Relaxed structures: Sn2SbS2I3

In Sn2SbS2I3, every I atom was replaced by Cl or Br. Each began in the structure of Sn2SbS2I3, and the atoms and the lattice relaxed within its symmetry.

Sn2SbS2Br3 (Cmc21), held on the lattice of Sn2SbS2I3, relaxed in rev-vdW-DF2 (VASP):
{"group": "Cmc2_1", "cell": {"a": 4.297, "b": 14.385, "c": 16.536}, "sites": [["Br", "4a", 0, 0.1435, 0.7605], ["Br", "4a", 0, 0.3893, 0.6529], ["Br", "4a", 0, 0.4906, 0.8985], ["S", "4a", 0, 0.2197, 0.4086], ["S", "4a", 0, 0.3158, 0.0817], ["Sb", "4a", 0, 0.2337, 0.2119], ["Sn", "4a", 0, 0.0759, 0.5059], ["Sn", "4a", 0, 0.1843, 0.9641]]}
